Relaxed structures: HfC

One point defect at a time was put into HfC: C vacancy; Hf vacancy. The perfect cell has 32 atoms. Its lattice was held, and the atoms relaxed.

A neutral C vacancy in HfC (Fm-3m), 32-atom cell, relaxed in PBEsol (VASP):
{"group": "Im-3m", "cell": {"a": 9.21}, "sites": [["C", "6b", 0, 0, 0.5], ["C", "24h", 0, 0.249, 0.249], ["Hf", "8c", 0.25, 0.25, 0.25], ["Hf", "12d", 0, 0.25, 0.5], ["Hf", "12e", 0, 0, 0.2581]]}

A neutral Hf vacancy in HfC (Fm-3m), 32-atom cell, relaxed in PBEsol (VASP):
{"group": "Im-3m", "cell": {"a": 9.21}, "sites": [["C", "8c", 0.25, 0.25, 0.25], ["C", "12d", 0, 0.25, 0.5], ["C", "12e", 0, 0, 0.2598], ["Hf", "6b", 0, 0, 0.5], ["Hf", "24h", 0, 0.2481, 0.2481]]}
